Relaxed structures from a DFT study of Ru on Nb's site in Nb2O5 (C2/c)

They can include metastable forms and reference structures, such as a clean host or a free molecule. Learned potentials proposed many of the starting structures, and made any amorphous part.

A periodic cell (Nb19O50Ru, charge -3), relaxed in r2SCAN:
70
Lattice="6.3972 -7.3394 0.0298 -7.8231 -2.4465 5.3619 -4.9713 -7.3394 -5.4214" pbc="T T T"
Nb -0.595 -13.556 -4.107
O -5.285 -6.822 -4.075
Nb -3.549 -11.122 -4.031
Ru -3.444 -6.123 -3.855
O -1.711 -15.078 -3.413
O -1.77 -10.145 -3.412
O -4.304 -9.531 -2.905
O 2.176 -11.966 -2.839
O -7.089 -10.075 -2.556
O -0.697 -12.521 -2.545
O -0.711 -7.598 -2.538
O -3.252 -11.887 -2.036
O 3.164 -9.391 -2.007
O -3.236 -7.005 -1.965
O -6.057 -12.654 -1.383
Nb -1.48 -11.064 -1.423
O 0.304 -10.257 -1.401
Nb -4.26 -8.562 -1.37
Nb -7.821 -8.507 -1.404
O -6.031 -7.79 -1.383
Nb -1.483 -6.074 -1.394
O 0.342 -5.36 -1.355
Nb 2.091 -10.956 -1.341
Nb 2.12 -6.06 -1.332
Nb -4.338 -13.586 -1.235
O -2.385 -14.297 -0.709
O -8.841 -11.881 -0.748
O -2.45 -9.432 -0.705
O 3.947 -6.971 -0.685
O -2.452 -4.518 -0.712
O -4.925 -14.942 -0.164
O -4.986 -10.048 -0.18
O 1.429 -7.634 -0.202
O -4.992 -5.16 -0.196
O 1.414 -2.724 -0.133
O -7.811 -14.399 0.124
O -7.779 -9.498 0.128
O -1.418 -11.949 0.183
O -1.411 -7.047 0.151
O -1.425 -2.147 0.18
O -10.291 -10.163 0.594
O -3.941 -12.575 0.691
O -3.943 -7.676 0.68
O 2.431 -5.268 0.674
O -3.948 -2.8 0.664
O -6.78 -11.768 1.278
Nb -5.016 -11.076 1.345
Nb -8.621 -11.013 1.278
O -0.354 -9.327 1.335
Nb -2.141 -8.621 1.3
O -6.732 -6.897 1.338
Nb -8.516 -6.143 1.311
O -0.388 -4.446 1.306
Nb -2.164 -3.698 1.321
Nb 1.43 -8.553 1.384
Nb -4.978 -6.133 1.35
O -9.504 -7.653 1.915
O -3.162 -10.132 1.987
O -3.158 -5.249 1.988
O -5.692 -9.512 2.497
O 0.722 -7.078 2.5
O -5.665 -4.619 2.544
O -2.13 -7.599 2.829
O -8.506 -5.152 2.869
O -4.661 -6.987 3.366
O -4.647 -2.094 3.371
Nb -2.865 -10.98 4.013
O -1.09 -10.207 4.014
Nb -2.839 -6.06 4.019
Nb -5.72 -3.592 4.105

A periodic cell (Nb19O50Ru, charge -1, atomic moments summing to 1.9 μB), relaxed in r2SCAN:
70
Lattice="6.3972 -7.3394 0.0298 -7.8231 -2.4465 5.3619 -4.9713 -7.3394 -5.4214" pbc="T T T"
Nb -0.615 -13.548 -4.068
Nb -3.539 -11.092 -4.068
O -5.275 -6.841 -4.085
Ru -3.461 -6.09 -3.939
O -1.724 -15.061 -3.408
O -1.768 -10.152 -3.393
O 2.145 -11.947 -2.891
O -4.283 -9.533 -2.894
O -7.098 -10.071 -2.553
O -0.712 -12.516 -2.528
O -0.719 -7.605 -2.518
O -3.239 -6.955 -2.076
O -3.261 -11.912 -2.009
O 3.154 -9.414 -2.004
O -6.041 -12.697 -1.362
Nb -1.443 -11.014 -1.389
Nb 2.123 -10.967 -1.359
O 0.334 -10.254 -1.372
Nb -7.814 -8.521 -1.391
Nb -4.241 -8.525 -1.389
O -6.029 -7.794 -1.391
Nb -1.418 -6.065 -1.357
Nb -4.276 -13.485 -1.311
Nb 2.151 -6.064 -1.332
O 0.362 -5.336 -1.343
O -2.421 -14.312 -0.695
O -8.853 -11.877 -0.733
O -2.451 -9.424 -0.719
O 3.948 -6.977 -0.669
O -2.456 -4.533 -0.712
O -4.977 -10.049 -0.208
O 1.421 -7.616 -0.181
O -4.983 -5.164 -0.214
O 1.41 -2.73 -0.161
O -4.934 -14.989 -0.143
O -7.816 -14.406 0.141
O -7.799 -9.497 0.142
O -1.433 -11.947 0.186
O -1.43 -7.06 0.162
O -1.429 -2.164 0.176
O -10.334 -10.157 0.611
O -3.956 -12.592 0.692
O -3.943 -7.68 0.664
O 2.454 -5.26 0.692
O -3.951 -2.812 0.654
O -6.791 -11.746 1.29
Nb -5.015 -11.056 1.316
Nb -8.622 -11.016 1.297
O -0.354 -9.317 1.34
Nb -2.151 -8.62 1.332
O -6.742 -6.881 1.325
Nb -8.532 -6.152 1.308
Nb -4.973 -6.135 1.333
O -0.372 -4.452 1.329
Nb -2.146 -3.715 1.334
Nb 1.439 -8.594 1.358
O -9.521 -7.691 1.949
O -3.174 -10.142 1.989
O -3.161 -5.251 1.994
O -5.687 -9.512 2.502
O 0.706 -7.091 2.54
O -5.673 -4.624 2.532
O -2.137 -7.605 2.85
O -8.524 -5.168 2.855
O -4.65 -6.986 3.364
O -4.649 -2.09 3.366
Nb -2.865 -10.98 4.023
O -1.094 -10.223 4.011
Nb -2.855 -6.067 4.042
Nb -5.71 -3.586 4.067

A periodic cell (Nb19O50Ru, charge +1, atomic moments summing to 1.9 μB), relaxed in r2SCAN:
70
Lattice="6.3972 -7.3394 0.0298 -7.8231 -2.4465 5.3619 -4.9713 -7.3394 -5.4214" pbc="T T T"
Nb -0.653 -13.523 -4.056
Nb -3.54 -11.069 -4.088
O -5.238 -6.815 -4.075
Ru -3.472 -6.1 -3.961
O -1.722 -15.048 -3.397
O -1.754 -10.135 -3.395
O 2.162 -12.008 -2.888
O -4.274 -9.526 -2.904
O -0.703 -12.495 -2.542
O -7.118 -10.072 -2.548
O -0.721 -7.605 -2.524
O -3.242 -6.957 -2.103
O -3.241 -11.88 -2.038
O 3.161 -9.443 -1.997
Nb -4.227 -13.388 -1.361
Nb -1.415 -10.961 -1.374
O 0.368 -10.248 -1.357
Nb -7.828 -8.532 -1.391
Nb -4.253 -8.525 -1.394
O -6.044 -7.804 -1.388
Nb -1.402 -6.074 -1.354
O -6.035 -12.723 -1.342
Nb 2.155 -10.969 -1.336
Nb 2.158 -6.068 -1.336
O 0.368 -5.334 -1.345
O -2.478 -14.336 -0.696
O -8.875 -11.853 -0.708
O -2.453 -9.424 -0.723
O 3.953 -6.98 -0.666
O -2.447 -4.54 -0.716
O -4.982 -10.067 -0.22
O 1.42 -7.604 -0.164
O -4.97 -5.188 -0.233
O 1.421 -2.697 -0.17
O -4.982 -15.003 -0.089
O -7.814 -14.404 0.139
O -1.446 -11.961 0.161
O -7.863 -9.513 0.151
O -1.434 -7.068 0.164
O -1.425 -2.166 0.185
O -3.954 -2.818 0.642
O -3.97 -12.614 0.678
O -10.427 -10.047 0.713
O -3.945 -7.702 0.651
O 2.474 -5.248 0.705
O -6.761 -11.776 1.343
Nb -8.526 -11.061 1.314
Nb -4.964 -11.036 1.319
O -0.354 -9.326 1.337
Nb -2.14 -8.609 1.343
O -6.749 -6.894 1.305
Nb -4.96 -6.168 1.306
Nb -8.522 -6.147 1.299
O -0.359 -4.45 1.338
Nb -2.14 -3.717 1.337
Nb 1.434 -8.598 1.356
O -9.561 -7.714 1.925
O -3.171 -10.152 1.984
O -3.179 -5.245 1.993
O -5.685 -9.518 2.502
O -5.715 -4.62 2.474
O 0.703 -7.096 2.566
O -8.537 -5.175 2.841
O -2.143 -7.601 2.86
O -4.658 -6.974 3.36
O -4.671 -2.094 3.383
Nb -2.851 -10.974 4.038
O -1.083 -10.228 4.029
Nb -2.867 -6.066 4.039
Nb -5.704 -3.637 3.994

A periodic cell (Nb19O50Ru, charge +3), relaxed in r2SCAN:
70
Lattice="6.3972 -7.3394 0.0298 -7.8231 -2.4465 5.3619 -4.9713 -7.3394 -5.4214" pbc="T T T"
Nb -0.814 -13.45 -4.084
Nb -3.556 -10.976 -4.085
O -5.207 -6.793 -4.052
Ru -3.582 -6.073 -3.94
O -1.733 -15.029 -3.386
O -1.748 -10.135 -3.401
O 2.199 -12.049 -2.893
O -4.275 -9.481 -2.926
O -0.681 -12.496 -2.551
O -7.125 -10.063 -2.539
O -0.727 -7.608 -2.52
O -3.214 -11.849 -2.064
O -3.269 -6.937 -2.065
O 3.152 -9.455 -2.016
Nb -4.215 -13.304 -1.371
O -6.043 -12.716 -1.357
Nb -1.417 -10.936 -1.354
O 0.395 -10.266 -1.399
Nb -7.836 -8.533 -1.395
Nb -4.267 -8.509 -1.374
O -6.058 -7.803 -1.383
Nb -1.403 -6.079 -1.352
Nb 2.145 -6.076 -1.381
O 0.36 -5.332 -1.348
Nb 2.18 -10.878 -1.177
O -2.539 -14.349 -0.689
O -8.906 -11.856 -0.706
O -2.451 -9.419 -0.725
O 3.939 -6.989 -0.691
O -2.449 -4.534 -0.7
O -4.982 -5.222 -0.277
O -4.975 -10.093 -0.248
O 1.417 -7.581 -0.157
O 1.408 -2.651 -0.189
O -4.998 -15.007 -0.043
O -7.741 -14.449 0.12
O -1.476 -11.973 0.147
O -7.931 -9.516 0.154
O -1.441 -7.069 0.172
O -1.447 -2.167 0.186
O -3.955 -7.721 0.644
O -3.981 -2.809 0.645
O -3.995 -12.648 0.658
O 2.478 -5.217 0.706
O -10.485 -9.949 0.834
O -6.745 -11.796 1.338
Nb -8.475 -11.077 1.325
Nb -4.946 -11.026 1.313
O -0.364 -9.348 1.318
Nb -2.142 -8.602 1.34
O -6.763 -6.897 1.298
Nb -8.53 -6.17 1.306
Nb -4.962 -6.174 1.276
Nb -2.108 -3.721 1.35
Nb 1.376 -8.535 1.386
O -0.338 -4.447 1.373
O -9.615 -7.72 1.942
O -3.181 -10.155 1.982
O -3.197 -5.234 1.988
O -5.753 -4.601 2.395
O -5.717 -9.516 2.458
O 0.677 -7.083 2.58
O -8.545 -5.164 2.828
O -2.148 -7.594 2.857
O -4.668 -6.968 3.361
O -4.678 -2.091 3.362
Nb -5.685 -3.661 3.915
Nb -2.825 -10.965 4.034
Nb -2.871 -6.071 4.025
O -1.064 -10.216 4.073

A periodic cell (Nb19O50Ru, charge -2, atomic moments summing to 1 μB), relaxed in r2SCAN:
70
Lattice="6.3972 -7.3394 0.0298 -7.8231 -2.4465 5.3619 -4.9713 -7.3394 -5.4214" pbc="T T T"
Nb -0.601 -13.551 -4.09
O -5.275 -6.829 -4.083
Nb -3.55 -11.119 -4.041
Ru -3.443 -6.122 -3.879
O -1.709 -15.074 -3.41
O -1.769 -10.137 -3.405
O 2.165 -11.958 -2.872
O -4.297 -9.529 -2.901
O -7.092 -10.072 -2.556
O -0.692 -12.511 -2.549
O -0.711 -7.592 -2.53
O -3.249 -11.894 -2.032
O 3.155 -9.414 -2.008
O -3.224 -6.987 -1.995
O -6.055 -12.661 -1.377
Nb -1.487 -11.051 -1.407
Nb 2.09 -10.957 -1.352
O 0.308 -10.26 -1.394
Nb -7.819 -8.512 -1.397
Nb -4.252 -8.547 -1.38
O -6.031 -7.79 -1.382
Nb -1.452 -6.069 -1.357
O 0.355 -5.348 -1.354
Nb -4.335 -13.574 -1.251
Nb 2.133 -6.06 -1.332
O -2.392 -14.299 -0.705
O -8.847 -11.871 -0.737
O -2.453 -9.428 -0.703
O 3.953 -6.976 -0.678
O -2.452 -4.526 -0.715
O -4.928 -14.956 -0.178
O -4.987 -10.047 -0.194
O 1.431 -7.628 -0.2
O -4.986 -5.159 -0.203
O 1.42 -2.72 -0.136
O -7.812 -14.398 0.127
O -7.795 -9.501 0.135
O -1.42 -11.951 0.187
O -1.41 -7.053 0.169
O -1.426 -2.153 0.178
O -10.322 -10.147 0.61
O -3.949 -2.805 0.649
O -3.945 -12.575 0.687
O -3.941 -7.679 0.678
O 2.444 -5.264 0.678
O -6.784 -11.761 1.289
Nb -5.014 -11.064 1.329
Nb -8.614 -11.018 1.296
O -0.351 -9.325 1.339
Nb -2.143 -8.627 1.32
O -6.736 -6.895 1.333
Nb -8.523 -6.151 1.308
Nb -4.974 -6.141 1.34
O -0.385 -4.444 1.307
Nb -2.164 -3.7 1.326
Nb 1.432 -8.559 1.375
O -9.515 -7.67 1.932
O -3.168 -10.142 1.991
O -3.166 -5.247 1.99
O -5.684 -9.513 2.499
O 0.728 -7.076 2.501
O -5.676 -4.627 2.54
O -2.133 -7.599 2.837
O -8.518 -5.165 2.86
O -4.657 -6.984 3.362
O -4.649 -2.097 3.366
Nb -2.866 -10.982 4.018
O -1.095 -10.219 4.011
Nb -2.849 -6.056 4.028
Nb -5.716 -3.595 4.083

A periodic cell (Nb19O50Ru, atomic moments summing to 2.8 μB), relaxed in r2SCAN:
70
Lattice="6.3972 -7.3394 0.0298 -7.8231 -2.4465 5.3619 -4.9713 -7.3394 -5.4214" pbc="T T T"
Nb -0.634 -13.528 -4.063
Nb -3.539 -11.08 -4.075
O -5.232 -6.822 -4.081
Ru -3.467 -6.105 -3.947
O -1.715 -15.047 -3.412
O -1.76 -10.144 -3.389
O 2.161 -11.96 -2.903
O -4.276 -9.535 -2.892
O -7.103 -10.069 -2.556
O -0.699 -12.505 -2.541
O -0.718 -7.601 -2.523
O -3.237 -6.964 -2.072
O -3.252 -11.91 -2.016
O 3.156 -9.427 -1.999
O -6.043 -12.703 -1.355
Nb -1.435 -10.986 -1.378
Nb 2.138 -10.973 -1.353
O 0.35 -10.255 -1.36
Nb -7.817 -8.525 -1.395
Nb -4.248 -8.528 -1.384
O -6.034 -7.793 -1.394
Nb -4.26 -13.451 -1.331
Nb -1.412 -6.073 -1.348
Nb 2.153 -6.066 -1.331
O 0.363 -5.335 -1.346
O -2.445 -14.327 -0.695
O -8.864 -11.864 -0.721
O -2.449 -9.428 -0.716
O 3.955 -6.976 -0.665
O -2.453 -4.536 -0.719
O -4.98 -10.058 -0.207
O 1.421 -7.608 -0.173
O -4.979 -5.173 -0.216
O 1.418 -2.711 -0.16
O -4.968 -14.999 -0.138
O -7.816 -14.404 0.141
O -7.822 -9.5 0.144
O -1.437 -11.96 0.173
O -1.43 -7.065 0.171
O -1.424 -2.165 0.177
O -10.372 -10.097 0.646
O -3.95 -2.812 0.644
O -3.962 -12.602 0.689
O -3.946 -7.688 0.663
O 2.468 -5.255 0.702
O -6.787 -11.755 1.313
Nb -4.998 -11.052 1.32
Nb -8.587 -11.03 1.303
O -0.356 -9.322 1.337
Nb -2.151 -8.617 1.345
O -6.753 -6.888 1.317
Nb -8.531 -6.152 1.298
Nb -4.969 -6.148 1.327
O -0.365 -4.451 1.332
Nb -2.142 -3.715 1.332
Nb 1.436 -8.6 1.354
O -9.563 -7.719 1.931
O -3.174 -10.15 1.988
O -3.168 -5.248 1.993
O -5.684 -9.517 2.506
O 0.706 -7.095 2.548
O -5.69 -4.616 2.51
O -8.536 -5.179 2.842
O -2.142 -7.604 2.859
O -4.656 -6.979 3.366
O -4.651 -2.091 3.362
Nb -2.864 -10.978 4.028
O -1.09 -10.229 4.015
Nb -2.863 -6.062 4.041
Nb -5.704 -3.6 4.035

A periodic cell (Nb19O50Ru, charge +2, atomic moments summing to 0.9 μB), relaxed in r2SCAN:
70
Lattice="6.3972 -7.3394 0.0298 -7.8231 -2.4465 5.3619 -4.9713 -7.3394 -5.4214" pbc="T T T"
Nb -0.724 -13.489 -4.065
Nb -3.545 -11.041 -4.082
O -5.225 -6.769 -4.042
Ru -3.501 -6.109 -3.957
O -1.725 -15.04 -3.391
O -1.74 -10.141 -3.393
O 2.201 -12.029 -2.882
O -4.267 -9.511 -2.915
O -0.683 -12.492 -2.546
O -7.123 -10.073 -2.543
O -0.724 -7.606 -2.538
O -3.223 -11.875 -2.05
O -3.248 -6.958 -2.071
O 3.171 -9.448 -1.992
Nb -4.221 -13.365 -1.37
O -6.038 -12.721 -1.353
Nb -1.413 -10.937 -1.365
O 0.381 -10.249 -1.358
Nb -7.836 -8.537 -1.388
Nb -4.263 -8.52 -1.39
O -6.056 -7.813 -1.38
Nb -1.401 -6.086 -1.355
Nb 2.154 -6.073 -1.356
O 0.366 -5.34 -1.354
Nb 2.169 -10.946 -1.295
O -2.502 -14.347 -0.695
O -8.885 -11.844 -0.698
O -2.452 -9.421 -0.721
O 3.954 -6.984 -0.675
O -2.443 -4.542 -0.714
O -4.975 -10.084 -0.233
O 1.42 -7.597 -0.164
O -4.969 -5.2 -0.245
O 1.432 -2.666 -0.165
O -5.029 -15.019 -0.088
O -7.805 -14.404 0.135
O -1.455 -11.966 0.153
O -7.9 -9.524 0.162
O -1.428 -7.072 0.172
O -1.419 -2.163 0.195
O -3.945 -7.719 0.648
O -3.953 -2.818 0.638
O -3.975 -12.632 0.666
O 2.478 -5.241 0.707
O -10.448 -9.98 0.78
Nb -8.459 -11.098 1.318
Nb -4.926 -11.029 1.317
O -0.353 -9.341 1.333
Nb -2.129 -8.604 1.344
O -6.758 -6.904 1.294
Nb -4.956 -6.186 1.288
Nb -8.515 -6.145 1.291
O -0.35 -4.446 1.347
Nb -2.132 -3.719 1.34
O -6.726 -11.808 1.364
Nb 1.421 -8.589 1.356
O -9.603 -7.716 1.928
O -3.163 -10.158 1.982
O -3.191 -5.243 1.99
O -5.742 -4.618 2.422
O -5.69 -9.521 2.484
O 0.7 -7.103 2.572
O -8.538 -5.176 2.833
O -2.146 -7.602 2.864
O -4.666 -6.968 3.358
O -4.671 -2.102 3.373
Nb -5.692 -3.665 3.94
Nb -2.837 -10.973 4.046
Nb -2.866 -6.068 4.031
O -1.065 -10.233 4.057

A periodic cell (Nb47O120Ru, charge -3), relaxed in r2SCAN:
168
Lattice="-12.7944 0 -0.0595 -3.5454 7.3394 -10.813 -3.5454 -7.3394 -10.813" pbc="T T T"
O -17.387 -0.425 -21.022
O -7.438 0.516 -20.277
O -10.266 -0.393 -19.617
O -12.802 0.263 -19.103
O -15.635 -0.289 -18.759
O -11.768 -2.1 -18.256
O -18.16 0.331 -18.209
Nb -9.978 -1.161 -17.61
Nb -6.416 -1.199 -17.589
O -8.19 -0.449 -17.587
Nb -16.392 1.26 -17.638
Nb -12.809 1.254 -17.564
O -14.586 1.971 -17.574
O -17.382 -2.092 -16.969
O -10.985 0.36 -16.918
O -17.369 2.815 -16.948
O -7.102 -2.734 -16.412
O -13.486 -0.293 -16.38
O -7.112 2.158 -16.404
O -9.961 -2.181 -16.081
O -16.356 0.285 -16.08
O -9.95 2.708 -16.031
O -12.475 -2.84 -15.567
O -6.093 -0.373 -15.528
O -12.482 2.098 -15.529
O -8.871 -4.455 -14.905
Nb -10.656 -3.717 -14.905
Nb -7.092 -3.721 -14.872
O -15.3 -2.01 -14.93
Nb -17.071 -1.257 -14.936
Nb -13.501 -1.326 -14.854
O -8.897 0.451 -14.877
Nb -10.691 1.184 -14.87
Nb -7.113 1.17 -14.876
O -15.29 2.901 -14.882
Nb -17.075 3.619 -14.916
Nb -13.513 3.661 -14.857
O -5.297 -2.807 -14.22
O -11.7 -0.368 -14.241
O -5.301 2.075 -14.206
O -11.671 4.51 -14.222
O -14.19 -4.644 -13.769
O -7.825 -2.182 -13.72
O -14.233 0.255 -13.725
O -7.819 2.723 -13.707
O -14.171 5.162 -13.674
O -17.052 -5.167 -13.398
O -10.634 -2.749 -13.368
O -17.07 -0.285 -13.389
O -17.069 4.603 -13.374
O -10.66 2.152 -13.327
O -6.785 -4.536 -12.851
O -13.165 -2.11 -12.868
O -6.805 0.35 -12.826
O -13.18 2.786 -12.837
O -6.792 5.254 -12.827
Nb -11.369 -6.072 -12.195
Nb -7.805 -6.066 -12.172
O -9.576 -5.34 -12.209
Nb -4.973 -3.605 -12.166
O -16.007 -2.882 -12.22
Nb -11.472 -1.249 -12.2
Nb -7.868 -1.19 -12.182
O -9.635 -0.496 -12.215
Nb -14.214 1.246 -12.198
Nb -5.001 1.247 -12.165
O -16.006 1.972 -12.209
Nb -11.386 3.708 -12.173
Nb -7.812 3.71 -12.172
O -9.593 4.431 -12.18
Nb -4.986 6.151 -12.164
Nb -14.289 -3.827 -12.075
Nb -14.221 6.227 -12.135
O -12.33 -4.524 -11.537
O -6.017 -2.082 -11.509
O -12.412 0.354 -11.526
O -6.01 2.799 -11.515
O -12.39 5.234 -11.545
O -14.943 4.601 -11.051
O -14.87 -5.185 -11.02
O -8.535 -2.729 -11.012
O -14.926 -0.286 -11.029
O -8.532 2.152 -11.022
O -8.524 7.064 -11.021
O -11.331 -7.054 -10.665
O -4.977 -4.605 -10.645
O -11.361 -2.166 -10.635
O -4.982 0.267 -10.629
O -11.369 2.716 -10.639
O -4.977 5.166 -10.627
O -7.513 -5.25 -10.165
O -13.881 -2.812 -10.151
O -13.899 2.072 -10.159
O -7.508 -0.373 -10.141
O -7.505 4.523 -10.138
Nb -5.596 -6.212 -9.498
O -10.28 -4.461 -9.469
Nb -12.065 -3.727 -9.477
Nb -8.503 -3.747 -9.485
O -3.913 -2.009 -9.462
Nb -14.91 -1.298 -9.502
Nb -5.699 -1.293 -9.479
O -10.306 0.441 -9.485
Nb -12.092 1.166 -9.497
Nb -8.523 1.167 -9.486
O -3.921 2.893 -9.468
Nb -14.923 3.619 -9.521
Nb -5.705 3.627 -9.465
O -10.314 5.367 -9.516
Nb -12.151 6.109 -9.508
Nb -8.546 6.082 -9.48
Ru -14.825 -6.151 -9.306
O -13.046 -5.242 -8.868
O -6.724 -2.815 -8.817
O -13.112 -0.369 -8.844
O -6.721 2.073 -8.826
O -13.125 4.508 -8.836
O -2.798 -4.639 -8.265
O -9.242 -2.174 -8.311
O -2.847 0.273 -8.3
O -9.244 2.72 -8.34
O -2.861 5.158 -8.312
O -5.693 -0.286 -7.953
O -12.091 2.155 -7.961
O -5.696 -5.174 -7.931
O -12.068 -2.727 -7.929
O -5.686 4.593 -7.926
O -14.598 -2.066 -7.477
O -14.618 2.8 -7.468
O -8.244 -4.549 -7.431
O -8.209 0.355 -7.447
Nb -6.387 -3.697 -6.792
Nb -2.841 -3.638 -6.771
O -4.64 -2.905 -6.775
Nb -12.791 -1.208 -6.798
Nb -9.214 -1.204 -6.776
O -11.01 -0.467 -6.783
Nb -6.406 1.25 -6.781
Nb -2.829 1.248 -6.763
O -4.619 1.976 -6.775
Nb -12.813 3.716 -6.816
Nb -9.241 3.693 -6.795
O -11.023 4.43 -6.8
O -13.829 0.354 -6.15
O -7.436 -2.112 -6.122
O -7.428 2.794 -6.142
O -9.949 2.144 -5.66
O -9.971 -2.72 -5.597
O -3.561 -0.288 -5.603
O -12.806 2.714 -5.283
O -12.8 -2.168 -5.243
O -6.389 0.265 -5.25
O -2.53 -2.808 -4.699
O -8.915 -0.36 -4.728
O -2.53 2.074 -4.716
O -5.338 -1.995 -4.071
Nb -7.142 -1.277 -4.085
Nb -3.562 -1.269 -4.063
O -11.736 0.436 -4.112
Nb -13.515 1.172 -4.112
Nb -9.965 1.216 -4.079
O -1.747 -0.367 -3.392
O -8.117 2.072 -3.446
O -4.258 0.27 -2.894
O -7.1 -0.292 -2.552
O -9.62 0.37 -2.044
O -12.465 -0.439 -1.436
O -2.456 0.355 -0.697

A periodic cell (Nb47O120Ru, charge -1, atomic moments summing to 1.9 μB), relaxed in r2SCAN:
168
Lattice="-12.7944 0 -0.0595 -3.5454 7.3394 -10.813 -3.5454 -7.3394 -10.813" pbc="T T T"
O -17.42 -0.377 -21.012
O -7.4 0.494 -20.29
O -10.248 -0.376 -19.627
O -12.782 0.281 -19.121
O -15.638 -0.277 -18.762
O -11.759 -2.087 -18.257
O -18.162 0.389 -18.328
Nb -9.956 -1.171 -17.601
Nb -6.379 -1.171 -17.599
O -8.167 -0.452 -17.59
Nb -16.332 1.276 -17.616
Nb -12.768 1.266 -17.588
O -14.557 2.002 -17.594
O -17.373 -2.071 -16.981
O -17.368 2.808 -16.965
O -10.977 0.361 -16.924
O -7.094 -2.715 -16.422
O -13.495 -0.281 -16.417
O -7.098 2.166 -16.421
O -9.95 -2.169 -16.068
O -16.35 0.282 -16.088
O -9.941 2.715 -16.044
O -12.468 -2.817 -15.563
O -6.072 -0.355 -15.548
O -12.47 2.095 -15.54
O -8.872 -4.437 -14.901
Nb -10.659 -3.711 -14.898
Nb -7.088 -3.707 -14.891
O -15.285 -1.996 -14.923
Nb -17.066 -1.263 -14.928
Nb -13.493 -1.285 -14.891
O -8.883 0.458 -14.882
Nb -10.675 1.186 -14.875
Nb -7.099 1.183 -14.886
O -15.278 2.904 -14.904
Nb -17.064 3.626 -14.922
Nb -13.499 3.653 -14.879
O -5.288 -2.804 -14.221
O -11.695 -0.367 -14.231
O -5.293 2.083 -14.212
O -11.673 4.526 -14.228
O -14.206 -4.642 -13.727
O -7.812 -2.17 -13.725
O -14.214 0.265 -13.736
O -7.811 2.725 -13.716
O -14.185 5.169 -13.695
O -17.049 -5.167 -13.397
O -10.651 -2.73 -13.361
O -17.057 -0.279 -13.392
O -17.059 4.609 -13.385
O -10.656 2.165 -13.341
O -6.774 -4.529 -12.849
O -13.188 -2.125 -12.847
O -6.787 0.357 -12.838
O -13.174 2.799 -12.849
O -6.781 5.252 -12.836
Nb -11.358 -6.076 -12.197
Nb -7.791 -6.068 -12.177
O -9.572 -5.342 -12.202
Nb -14.213 -3.705 -12.153
Nb -4.976 -3.626 -12.162
O -15.979 -2.918 -12.206
Nb -11.4 -1.203 -12.195
Nb -7.817 -1.187 -12.187
O -9.604 -0.472 -12.194
Nb -14.203 1.26 -12.208
Nb -4.984 1.261 -12.167
O -15.991 1.984 -12.217
Nb -11.38 3.721 -12.179
Nb -7.805 3.713 -12.181
O -9.588 4.437 -12.184
Nb -14.216 6.212 -12.164
Nb -4.98 6.154 -12.165
O -12.358 -4.528 -11.531
O -5.998 -2.081 -11.515
O -12.4 0.356 -11.538
O -6.003 2.805 -11.515
O -12.397 5.252 -11.54
O -14.933 4.61 -11.051
O -14.871 -5.21 -10.988
O -8.516 -2.728 -11.025
O -14.917 -0.284 -11.046
O -8.524 2.161 -11.024
O -8.516 7.067 -11.023
O -11.339 -7.047 -10.664
O -11.367 2.723 -10.651
O -4.962 -4.615 -10.639
O -11.359 -2.164 -10.648
O -4.972 0.277 -10.634
O -4.972 5.168 -10.63
O -7.476 -5.252 -10.153
O -13.879 -2.812 -10.15
O -13.892 2.078 -10.167
O -7.494 -0.364 -10.142
O -7.501 4.528 -10.139
Nb -5.593 -6.205 -9.475
O -10.279 -4.443 -9.485
Nb -12.063 -3.714 -9.49
Nb -8.488 -3.737 -9.499
O -3.903 -1.993 -9.463
Nb -14.908 -1.275 -9.514
Nb -5.69 -1.273 -9.472
O -10.301 0.45 -9.491
Nb -12.086 1.177 -9.497
Nb -8.516 1.176 -9.489
O -3.912 2.901 -9.465
Nb -14.915 3.622 -9.526
Nb -5.697 3.63 -9.468
O -10.321 5.39 -9.509
Nb -12.15 6.112 -9.507
Nb -8.534 6.081 -9.489
Ru -14.829 -6.092 -9.392
O -13.06 -5.254 -8.852
O -6.706 -2.809 -8.818
O -13.107 -0.363 -8.846
O -6.716 2.081 -8.821
O -13.121 4.525 -8.844
O -2.826 -4.602 -8.318
O -9.224 -2.175 -8.325
O -2.836 0.276 -8.299
O -9.239 2.723 -8.33
O -2.852 5.169 -8.303
O -12.065 -2.724 -7.951
O -12.083 2.166 -7.963
O -5.676 -5.177 -7.938
O -5.682 -0.277 -7.942
O -5.685 4.604 -7.929
O -14.597 -2.078 -7.473
O -14.608 2.808 -7.473
O -8.211 -4.537 -7.439
O -8.203 0.359 -7.446
Nb -6.385 -3.663 -6.783
Nb -2.83 -3.633 -6.782
O -4.616 -2.901 -6.773
Nb -12.79 -1.187 -6.8
Nb -9.214 -1.198 -6.795
O -11.005 -0.461 -6.795
Nb -6.403 1.261 -6.776
Nb -2.829 1.262 -6.767
O -4.616 1.987 -6.772
Nb -12.804 3.719 -6.813
Nb -9.232 3.709 -6.796
O -11.017 4.438 -6.8
O -13.821 0.362 -6.155
O -7.419 -2.1 -6.124
O -7.427 2.806 -6.13
O -9.951 -2.718 -5.611
O -3.551 -0.278 -5.603
O -9.947 2.168 -5.63
O -12.792 -2.167 -5.261
O -12.802 2.729 -5.279
O -6.391 0.274 -5.245
O -2.522 -2.808 -4.725
O -8.912 -0.362 -4.744
O -2.523 2.085 -4.724
O -5.325 -1.994 -4.072
Nb -7.116 -1.275 -4.082
Nb -3.543 -1.265 -4.07
O -11.727 0.455 -4.111
Nb -13.513 1.18 -4.113
Nb -9.939 1.18 -4.095
O -1.739 -0.363 -3.4
O -8.131 2.086 -3.438
O -4.25 0.274 -2.898
O -7.098 -0.281 -2.553
O -9.618 0.37 -2.054
O -12.457 -0.441 -1.437
O -2.443 0.36 -0.698
